Relaxed structures: Co3Au3Sn2

In Co3Au3Sn2, every Co atom was replaced by Ni, Cu or Pd. Each began in the structure of Co3Au3Sn2, and the atoms and the lattice relaxed within its symmetry.

Pd3Au3Sn2 (Amm2), held on the lattice of Co3Au3Sn2, relaxed in PBEsol (VASP):
{"group": "Amm2", "cell": {"a": 4.075, "b": 5.648, "c": 11.218}, "sites": [["Au", "2a", 0, 0, 0.8196], ["Au", "4e", 0.5, 0.2465, 0.9284], ["Pd", "2b", 0.5, 0, 0.1788], ["Pd", "4d", 0, 0.2449, 0.0829], ["Sn", "2a", 0, 0, 0.3223], ["Sn", "2b", 0.5, 0, 0.6566]]}
